Relaxed structures: Ta3NbO10

In Ta3NbO10, a fraction x of the Ta atoms was replaced by V. Every composition used one cell of 14 atoms with 3 of these sites, and the atoms and the lattice relaxed.

Ta2NbVO10 (Pm), relaxed in r2SCAN (VASP):
{"group": "Pm", "cell": {"a": 5.438, "b": 3.492, "c": 12.075, "beta": 91.19}, "sites": [["Nb", "1b", 0.1358, 0.5, 0.1364], ["O", "1a", 0.2118, 0, 0.6234], ["O", "1a", 0.269, 0, 0.1114], ["O", "1a", 0.7768, 0, 0.867], ["O", "1a", 0.7816, 0, 0.3877], ["O", "1b", 0.1253, 0.5, 0.7858], ["O", "1b", 0.3714, 0.5, 0.2744], ["O", "1b", 0.496, 0.5, 0.5029], ["O", "1b", 0.6272, 0.5, 0.7304], ["O", "1b", 0.8706, 0.5, 0.2248], ["O", "1b", 0.9674, 0.5, 0.9974], ["Ta", "1b", 0.3519, 0.5, 0.6445], ["Ta", "1b", 0.6494, 0.5, 0.3594], ["V", "1b", 0.8655, 0.5, 0.8545]]}

TaNbV2O10 (Pm), relaxed in r2SCAN (VASP):
{"group": "Pm", "cell": {"a": 5.126, "b": 3.406, "c": 12.203, "beta": 90.05}, "sites": [["Nb", "1b", 0.1247, 0.5, 0.8625], ["O", "1a", 0.2065, 0, 0.3769], ["O", "1a", 0.2905, 0, 0.8765], ["O", "1a", 0.7401, 0, 0.6296], ["O", "1a", 0.7621, 0, 0.1297], ["O", "1b", 0.1597, 0.5, 0.2074], ["O", "1b", 0.3432, 0.5, 0.7065], ["O", "1b", 0.5242, 0.5, 0.5001], ["O", "1b", 0.6668, 0.5, 0.2787], ["O", "1b", 0.836, 0.5, 0.7791], ["O", "1b", 0.9746, 0.5, 0.0013], ["Ta", "1b", 0.3718, 0.5, 0.3611], ["V", "1b", 0.626, 0.5, 0.6445], ["V", "1b", 0.8738, 0.5, 0.1459]]}

TaNbV2O10 (Pm), relaxed in PBEsol (Quantum ESPRESSO) (doubtful: it relaxed to a cell whose proportions differ from the given one's by over 8%):
{"group": "Pm", "cell": {"a": 5.387, "b": 3.402, "c": 11.802, "beta": 90.04}, "sites": [["Nb", "1b", 0.152, 0.5, 0.864], ["O", "1a", 0.1934, 0, 0.3893], ["O", "1a", 0.3042, 0, 0.8878], ["O", "1a", 0.7454, 0, 0.1203], ["O", "1a", 0.7574, 0, 0.6207], ["O", "1b", 0.0955, 0.5, 0.2218], ["O", "1b", 0.4062, 0.5, 0.7203], ["O", "1b", 0.5229, 0.5, 0.499], ["O", "1b", 0.6022, 0.5, 0.2636], ["O", "1b", 0.8989, 0.5, 0.765], ["O", "1b", 0.978, 0.5, 0.0003], ["Ta", "1b", 0.3445, 0.5, 0.3629], ["V", "1b", 0.6558, 0.5, 0.6419], ["V", "1b", 0.8438, 0.5, 0.1431]]}

NbV3O10 (Pm), relaxed in PBEsol (Quantum ESPRESSO) (doubtful: it relaxed to a cell whose proportions differ from the given one's by over 8%):
{"group": "Pm", "cell": {"a": 5.243, "b": 3.31, "c": 11.795, "beta": 90.44}, "sites": [["Nb", "1b", 0.1548, 0.5, 0.8644], ["O", "1a", 0.222, 0, 0.3774], ["O", "1a", 0.3222, 0, 0.8905], ["O", "1a", 0.7153, 0, 0.1248], ["O", "1a", 0.7727, 0, 0.6133], ["O", "1b", 0.0955, 0.5, 0.2222], ["O", "1b", 0.3979, 0.5, 0.7171], ["O", "1b", 0.5015, 0.5, 0.4979], ["O", "1b", 0.5989, 0.5, 0.2785], ["O", "1b", 0.8901, 0.5, 0.7672], ["O", "1b", 0.9782, 0.5, 0.0022], ["V", "1b", 0.3562, 0.5, 0.3647], ["V", "1b", 0.652, 0.5, 0.637], ["V", "1b", 0.8428, 0.5, 0.1428]]}
